Relaxed structures: InGaTe2

In InGaTe2, one Ga atom in 8 was replaced by C, Nb or Rh. All runs used one cell of 32 atoms, in which the atoms and the lattice relaxed.

InGaTe2 (I4/mcm), relaxed in r2SCANh:
{"group": "I4/mcm", "cell": {"a": 8.531, "c": 6.786}, "sites": [["Ga", "4b", 0, 0.5, 0.25], ["In", "4a", 0, 0, 0.25], ["Te", "8h", 0.1681, 0.332, 0.5]]}

C substituting for Ga in InGaTe2 (I4/mcm), 1 in 8, relaxed in r2SCAN:
{"group": "I-4m2", "cell": {"a": 12.098, "c": 13.37}, "sites": [["C", "2a", 0, 0, 0], ["Ga", "2b", 0, 0, 0.5], ["Ga", "2c", 0, 0.5, 0.25], ["Ga", "2d", 0, 0.5, 0.75], ["Ga", "4e", 0, 0, 0.2473], ["Ga", "4f", 0, 0.5, 0.0022], ["In", "8g", 0.2457, 0.2457, 0], ["In", "8h", 0.2489, 0.2511, 0.75], ["Te", "8i", 0, 0.1492, 0.1026], ["Te", "8i", 0, 0.1678, 0.6281], ["Te", "8i", 0, 0.3291, 0.3725], ["Te", "8i", 0, 0.3312, 0.8756]]}

C substituting for Ga in InGaTe2 (I4/mcm), 1 in 8, relaxed in PBEsol:
{"group": "I-4m2", "cell": {"a": 11.651, "c": 13.261}, "sites": [["C", "2a", 0, 0, 0], ["Ga", "2b", 0, 0, 0.5], ["Ga", "2c", 0, 0.5, 0.25], ["Ga", "2d", 0, 0.5, 0.75], ["Ga", "4e", 0, 0, 0.248], ["Ga", "4f", 0, 0.5, 0.0019], ["In", "8g", 0.2493, 0.2493, 0], ["In", "8h", 0.2496, 0.2504, 0.25], ["Te", "8i", 0, 0.155, 0.1026], ["Te", "8i", 0, 0.1761, 0.6276], ["Te", "8i", 0, 0.3204, 0.372], ["Te", "8i", 0, 0.3225, 0.8759]]}

C substituting for Ga in InGaTe2 (I4/mcm), 1 in 8, relaxed in r2SCAN+rVV10:
{"group": "I-4m2", "cell": {"a": 11.909, "c": 13.302}, "sites": [["C", "2a", 0, 0, 0], ["Ga", "2b", 0, 0, 0.5], ["Ga", "2c", 0, 0.5, 0.25], ["Ga", "2d", 0, 0.5, 0.75], ["Ga", "4e", 0, 0, 0.2476], ["Ga", "4f", 0, 0.5, 0.0022], ["In", "8g", 0.2473, 0.2473, 0], ["In", "8h", 0.2499, 0.2501, 0.75], ["Te", "8i", 0, 0.1519, 0.1035], ["Te", "8i", 0, 0.1708, 0.6277], ["Te", "8i", 0, 0.326, 0.3722], ["Te", "8i", 0, 0.3285, 0.8756]]}

C substituting for Ga in InGaTe2 (I4/mcm), 1 in 8, relaxed in HSE06:
{"group": "I-4m2", "cell": {"a": 12.076, "c": 13.382}, "sites": [["C", "2a", 0, 0, 0], ["Ga", "2b", 0, 0, 0.5], ["Ga", "2c", 0, 0.5, 0.25], ["Ga", "2d", 0, 0.5, 0.75], ["Ga", "4e", 0, 0, 0.2471], ["Ga", "4f", 0, 0.5, 0.0017], ["In", "8g", 0.2477, 0.2477, 0], ["In", "8h", 0.2475, 0.2525, 0.75], ["Te", "8i", 0, 0.1474, 0.1005], ["Te", "8i", 0, 0.168, 0.6281], ["Te", "8i", 0, 0.3292, 0.3731], ["Te", "8i", 0, 0.3306, 0.8754]]}

Nb substituting for Ga in InGaTe2 (I4/mcm), 1 in 8, spin-polarized, relaxed in r2SCAN:
{"group": "I-4m2", "cell": {"a": 12.085, "c": 13.656}, "sites": [["Ga", "2b", 0, 0, 0.5], ["Ga", "2c", 0, 0.5, 0.25], ["Ga", "2d", 0, 0.5, 0.75], ["Ga", "4e", 0, 0, 0.2515], ["Ga", "4f", 0, 0.5, 0.5014], ["In", "8g", 0.2455, 0.2455, 0.5], ["In", "8h", 0.2496, 0.2504, 0.25], ["Nb", "2a", 0, 0, 0], ["Te", "8i", 0, 0.1694, 0.6236], ["Te", "8i", 0, 0.1715, 0.131], ["Te", "8i", 0, 0.3313, 0.8742], ["Te", "8i", 0, 0.3326, 0.3763]]}

Nb substituting for Ga in InGaTe2 (I4/mcm), 1 in 8, spin-polarized, relaxed in PBEsol (doubtful):
{"group": "I-4m2", "cell": {"a": 11.721, "c": 13.388}, "sites": [["Ga", "2b", 0, 0, 0.5], ["Ga", "2c", 0, 0.5, 0.25], ["Ga", "2d", 0, 0.5, 0.75], ["Ga", "4e", 0, 0, 0.2504], ["Ga", "4f", 0, 0.5, 0.5002], ["In", "8g", 0.2434, 0.2434, 0.5], ["In", "8h", 0.2471, 0.2529, 0.75], ["Nb", "2a", 0, 0, 0], ["Te", "8i", 0, 0.1771, 0.1245], ["Te", "8i", 0, 0.1781, 0.6248], ["Te", "8i", 0, 0.3231, 0.8734], ["Te", "8i", 0, 0.3233, 0.3762]]}

Nb substituting for Ga in InGaTe2 (I4/mcm), 1 in 8, spin-polarized, relaxed in r2SCAN+rVV10:
{"group": "I-4m2", "cell": {"a": 11.897, "c": 13.586}, "sites": [["Ga", "2b", 0, 0, 0.5], ["Ga", "2c", 0, 0.5, 0.25], ["Ga", "2d", 0, 0.5, 0.75], ["Ga", "4e", 0, 0, 0.2517], ["Ga", "4f", 0, 0.5, 0.5012], ["In", "8g", 0.2469, 0.2469, 0.5], ["In", "8h", 0.2495, 0.2505, 0.25], ["Nb", "2a", 0, 0, 0], ["Te", "8i", 0, 0.1723, 0.6237], ["Te", "8i", 0, 0.1744, 0.1309], ["Te", "8i", 0, 0.3282, 0.8742], ["Te", "8i", 0, 0.3295, 0.3765]]}

Nb substituting for Ga in InGaTe2 (I4/mcm), 1 in 8, spin-polarized, relaxed in r2SCANh:
{"group": "I-4m2", "cell": {"a": 12.061, "c": 13.668}, "sites": [["Ga", "2b", 0, 0, 0.5], ["Ga", "2c", 0, 0.5, 0.25], ["Ga", "2d", 0, 0.5, 0.75], ["Ga", "4e", 0, 0, 0.2519], ["Ga", "4f", 0, 0.5, 0.5013], ["In", "8g", 0.245, 0.245, 0.5], ["In", "8h", 0.2499, 0.2501, 0.25], ["Nb", "2a", 0, 0, 0], ["Te", "8i", 0, 0.169, 0.6235], ["Te", "8i", 0, 0.1712, 0.1315], ["Te", "8i", 0, 0.3318, 0.8742], ["Te", "8i", 0, 0.333, 0.3763]]}

Nb substituting for Ga in InGaTe2 (I4/mcm), 1 in 8, spin-polarized, relaxed in HSE06:
{"group": "I-4m2", "cell": {"a": 12.015, "c": 13.677}, "sites": [["Ga", "2b", 0, 0, 0.5], ["Ga", "2c", 0, 0.5, 0.25], ["Ga", "2d", 0, 0.5, 0.75], ["Ga", "4e", 0, 0, 0.2517], ["Ga", "4f", 0, 0.5, 0.501], ["In", "8g", 0.2469, 0.2469, 0.5], ["In", "8h", 0.25, 0.25, 0.75], ["Nb", "2a", 0, 0, 0], ["Te", "8i", 0, 0.1701, 0.6239], ["Te", "8i", 0, 0.1722, 0.1308], ["Te", "8i", 0, 0.3305, 0.8742], ["Te", "8i", 0, 0.3316, 0.3762]]}

Rh substituting for Ga in InGaTe2 (I4/mcm), 1 in 8, relaxed in r2SCAN:
{"group": "I-4m2", "cell": {"a": 11.916, "c": 13.891}, "sites": [["Ga", "2b", 0, 0, 0.5], ["Ga", "2c", 0, 0.5, 0.25], ["Ga", "2d", 0, 0.5, 0.75], ["Ga", "4e", 0, 0, 0.2662], ["Ga", "4f", 0, 0.5, 0.5005], ["In", "8g", 0.2435, 0.2435, 0], ["In", "8h", 0.2488, 0.2512, 0.25], ["Rh", "2a", 0, 0, 0], ["Te", "8i", 0, 0.1526, 0.1291], ["Te", "8i", 0, 0.175, 0.6177], ["Te", "8i", 0, 0.3303, 0.8746], ["Te", "8i", 0, 0.3308, 0.3744]]}

Rh substituting for Ga in InGaTe2 (I4/mcm), 1 in 8, relaxed in PBEsol:
{"group": "I-4m2", "cell": {"a": 11.458, "c": 13.676}, "sites": [["Ga", "2b", 0, 0, 0.5], ["Ga", "2c", 0, 0.5, 0.25], ["Ga", "2d", 0, 0.5, 0.75], ["Ga", "4e", 0, 0, 0.2649], ["Ga", "4f", 0, 0.5, 0.5011], ["In", "8g", 0.2431, 0.2431, 0], ["In", "8h", 0.2469, 0.2531, 0.25], ["Rh", "2a", 0, 0, 0], ["Te", "8i", 0, 0.1621, 0.1286], ["Te", "8i", 0, 0.1841, 0.6182], ["Te", "8i", 0, 0.3207, 0.8737], ["Te", "8i", 0, 0.3215, 0.3742]]}

Rh substituting for Ga in InGaTe2 (I4/mcm), 1 in 8, relaxed in r2SCAN+rVV10:
{"group": "I-4m2", "cell": {"a": 11.721, "c": 13.79}, "sites": [["Ga", "2b", 0, 0, 0.5], ["Ga", "2c", 0, 0.5, 0.25], ["Ga", "2d", 0, 0.5, 0.75], ["Ga", "4e", 0, 0, 0.2651], ["Ga", "4f", 0, 0.5, 0.5007], ["In", "8g", 0.2435, 0.2435, 0], ["In", "8h", 0.2478, 0.2522, 0.25], ["Rh", "2a", 0, 0, 0], ["Te", "8i", 0, 0.1567, 0.1291], ["Te", "8i", 0, 0.1778, 0.6183], ["Te", "8i", 0, 0.327, 0.8744], ["Te", "8i", 0, 0.3278, 0.3745]]}

Rh substituting for Ga in InGaTe2 (I4/mcm), 1 in 8, relaxed in HSE06:
{"group": "I-4m2", "cell": {"a": 11.959, "c": 13.884}, "sites": [["Ga", "2b", 0, 0, 0.5], ["Ga", "2c", 0, 0.5, 0.25], ["Ga", "2d", 0, 0.5, 0.75], ["Ga", "4e", 0, 0, 0.2673], ["Ga", "4f", 0, 0.5, 0.5006], ["In", "8g", 0.2435, 0.2435, 0], ["In", "8h", 0.2481, 0.2519, 0.75], ["Rh", "2a", 0, 0, 0], ["Te", "8i", 0, 0.1498, 0.1291], ["Te", "8i", 0, 0.1743, 0.6174], ["Te", "8i", 0, 0.3313, 0.8745], ["Te", "8i", 0, 0.3322, 0.375]]}
